La2Rh2Pd (P4/mbm)

The starting structure is a calculated one from the Alexandria database (agm003010526).

How was it computed?
We optimised the atoms and lattice with plane-wave r2SCAN in our DFT code, keeping the symmetry. We then ran the hybrid HSE06 (our DFT code) on the result. For comparison we relaxed it with PBEsol (our DFT code) and the machine-learned potential SevenNet-l3i5.

Computing times, on virtual CPUs of a shared AMD EPYC server
Method | k-points | One run
r2SCAN (our DFT code) | 4×4×8 | 62 s on 1 CPU
r2SCAN (VASP) | 4×4×8 | not given
PBEsol (our DFT code) | 4×4×8 | 39 s on 1 CPU
r2SCAN+SOC (our DFT code) | 4×4×8 | 84 s on 2 CPUs
r2SCAN-L (VASP) | 4×4×8 | not given
HSE06 (our DFT code) | 4×4×8 | 1.7 min on 6 CPUs
HISS (our DFT code) | 4×4×8 | 88 s on 6 CPUs
SevenNet-l3i5 | n/a | under 1 s on 1 CPU
One run is the wall time to compute the 10-atom cell from scratch, at fixed geometry with those k-points, plus any analysis of its bands, orbitals and charges, which differs between methods.

HSE06 tends to make a metal's bands too wide and its moments too large, so a GGA is often nearer to measurement. The density of states is a broadened average over interpolated bands, and can be 20% or more from the value at the Fermi level itself.

Where are the atoms?
The crystal is tetragonal (P4/mbm). Its primitive cell in POSCAR format:
La2Rh2Pd
1.0
7.4482 0 0
0 7.4482 0
0 0 3.9194
Rh Pd La
4 2 4
Direct
0.3678 0.8678 0.5
0.6322 0.1322 0.5
0.1322 0.3678 0.5
0.8678 0.6322 0.5
0 0 0.5
0.5 0.5 0.5
0.1804 0.6804 0
0.8196 0.3196 0
0.3196 0.1804 0
0.6804 0.8196 0

What does the calculation predict?
Formation energy (eV/atom): r2SCAN gives −0.721, PBEsol gives −0.626, SevenNet-l3i5 gives −0.717
Volume per atom (Å³): r2SCAN gives 21.74, PBEsol gives 20.93, SevenNet-l3i5 gives 22.19
Density of states at E_F (states/eV per atom): r2SCAN gives 0.42, HSE06 gives 0.31, PBEsol gives 0.47
Highest phonon at Γ (cm⁻¹): PBEsol gives 166, SevenNet-l3i5 gives 153

It has no band gap in r2SCAN. It has none in HSE06 or HISS either.

What is known of its stability?
At 0 K, PBEsol finds it unstable against strain.